Relaxed structures: SnC6Si

A uniaxial stress strained SnC6Si along [010]. Positive strain is tensile. Indices refer to the conventional cell of the ordered crystal (Amm2). The atoms and the rest of the lattice relaxed, so that the only stress is the imposed one.

SnC6Si (Amm2), relaxed in r2SCAN+rVV10 (VASP):
{"group": "Amm2", "cell": {"a": 2.528, "b": 7.314, "c": 13.597}, "sites": [["C", "2a", 0, 0, 0.4123], ["C", "2b", 0.5, 0, 0.4133], ["C", "4d", 0, 0.2285, 0.7082], ["C", "4e", 0.5, 0.2039, 0.1765], ["Si", "2b", 0.5, 0, 0.09], ["Sn", "2a", 0, 0, 0.815]]}

SnC6Si (Amm2), relaxed in rev-vdW-DF2 (VASP):
{"group": "Amm2", "cell": {"a": 2.54, "b": 7.331, "c": 13.523}, "sites": [["C", "2a", 0, 0, 0.4156], ["C", "2b", 0.5, 0, 0.4168], ["C", "4d", 0, 0.2288, 0.7071], ["C", "4e", 0.5, 0.2042, 0.1753], ["Si", "2b", 0.5, 0, 0.0877], ["Sn", "2a", 0, 0, 0.8152]]}

SnC6Si (Amm2), -2% uniaxial strain along [010], relaxed in r2SCAN+rVV10 (VASP) (doubtful: two programs disagree under rev-vdW-DF2):
{"group": "Amm2", "cell": {"a": 2.528, "b": 7.165, "c": 13.676}, "sites": [["C", "2a", 0, 0, 0.4603], ["C", "2b", 0.5, 0, 0.4605], ["C", "4d", 0, 0.2281, 0.6927], ["C", "4e", 0.5, 0.2053, 0.16], ["Si", "2b", 0.5, 0, 0.0723], ["Sn", "2a", 0, 0, 0.8016]]}

SnC6Si (Amm2), -2% uniaxial strain along [010], relaxed in rev-vdW-DF2 (VASP) (doubtful: two programs disagree under rev-vdW-DF2):
{"group": "Amm2", "cell": {"a": 2.54, "b": 7.191, "c": 13.67}, "sites": [["C", "2a", 0, 0, 0.461], ["C", "2b", 0.5, 0, 0.4612], ["C", "4d", 0, 0.2282, 0.6923], ["C", "4e", 0.5, 0.2055, 0.1598], ["Si", "2b", 0.5, 0, 0.0715], ["Sn", "2a", 0, 0, 0.802]]}

SnC6Si (Amm2), -1% uniaxial strain along [010], relaxed in r2SCAN+rVV10 (VASP):
{"group": "Amm2", "cell": {"a": 2.528, "b": 7.238, "c": 13.674}, "sites": [["C", "2a", 0, 0, 0.4131], ["C", "2b", 0.5, 0, 0.4141], ["C", "4d", 0, 0.2284, 0.7082], ["C", "4e", 0.5, 0.2045, 0.1759], ["Si", "2b", 0.5, 0, 0.089], ["Sn", "2a", 0, 0, 0.8157]]}

SnC6Si (Amm2), -1% uniaxial strain along [010], relaxed in rev-vdW-DF2 (VASP):
{"group": "Amm2", "cell": {"a": 2.54, "b": 7.264, "c": 13.586}, "sites": [["C", "2a", 0, 0, 0.4167], ["C", "2b", 0.5, 0, 0.4178], ["C", "4d", 0, 0.2287, 0.7069], ["C", "4e", 0.5, 0.2046, 0.1747], ["Si", "2b", 0.5, 0, 0.0866], ["Sn", "2a", 0, 0, 0.8157]]}

SnC6Si (Amm2), +1% uniaxial strain along [010], relaxed in r2SCAN+rVV10 (VASP):
{"group": "Amm2", "cell": {"a": 2.528, "b": 7.384, "c": 13.525}, "sites": [["C", "2a", 0, 0, 0.4111], ["C", "2b", 0.5, 0, 0.4121], ["C", "4d", 0, 0.2285, 0.7084], ["C", "4e", 0.5, 0.2035, 0.1771], ["Si", "2b", 0.5, 0, 0.0912], ["Sn", "2a", 0, 0, 0.8145]]}

SnC6Si (Amm2), +1% uniaxial strain along [010], relaxed in rev-vdW-DF2 (VASP):
{"group": "Amm2", "cell": {"a": 2.54, "b": 7.411, "c": 13.448}, "sites": [["C", "2a", 0, 0, 0.414], ["C", "2b", 0.5, 0, 0.4151], ["C", "4d", 0, 0.2288, 0.7074], ["C", "4e", 0.5, 0.2037, 0.1762], ["Si", "2b", 0.5, 0, 0.0891], ["Sn", "2a", 0, 0, 0.8147]]}

SnC6Si (Amm2), +2% uniaxial strain along [010], relaxed in r2SCAN+rVV10 (VASP):
{"group": "Amm2", "cell": {"a": 2.528, "b": 7.457, "c": 13.453}, "sites": [["C", "2a", 0, 0, 0.4106], ["C", "2b", 0.5, 0, 0.4115], ["C", "4d", 0, 0.2285, 0.7084], ["C", "4e", 0.5, 0.2031, 0.1776], ["Si", "2b", 0.5, 0, 0.0922], ["Sn", "2a", 0, 0, 0.8137]]}

SnC6Si (Amm2), +2% uniaxial strain along [010], relaxed in rev-vdW-DF2 (VASP):
{"group": "Amm2", "cell": {"a": 2.54, "b": 7.484, "c": 13.373}, "sites": [["C", "2a", 0, 0, 0.413], ["C", "2b", 0.5, 0, 0.414], ["C", "4d", 0, 0.2289, 0.7075], ["C", "4e", 0.5, 0.2032, 0.1768], ["Si", "2b", 0.5, 0, 0.0903], ["Sn", "2a", 0, 0, 0.814]]}

SnC6Si (Amm2), +2% uniaxial strain along [010], other dimensions held, relaxed in r2SCAN+rVV10 (VASP) (doubtful: two programs disagree under rev-vdW-DF2):
{"group": "Amm2", "cell": {"a": 2.528, "b": 7.457, "c": 13.61}, "sites": [["C", "2a", 0, 0, 0.408], ["C", "2b", 0.5, 0, 0.4089], ["C", "4d", 0, 0.2286, 0.7091], ["C", "4e", 0.5, 0.203, 0.1787], ["Si", "2b", 0.5, 0, 0.0941], ["Sn", "2a", 0, 0, 0.8133]]}

SnC6Si (Amm2), +2% uniaxial strain along [010], other dimensions held, relaxed in rev-vdW-DF2 (VASP) (doubtful: two programs disagree under rev-vdW-DF2):
{"group": "Amm2", "cell": {"a": 2.54, "b": 7.484, "c": 13.468}, "sites": [["C", "2a", 0, 0, 0.4115], ["C", "2b", 0.5, 0, 0.4125], ["C", "4d", 0, 0.2289, 0.708], ["C", "4e", 0.5, 0.2032, 0.1774], ["Si", "2b", 0.5, 0, 0.0914], ["Sn", "2a", 0, 0, 0.8138]]}
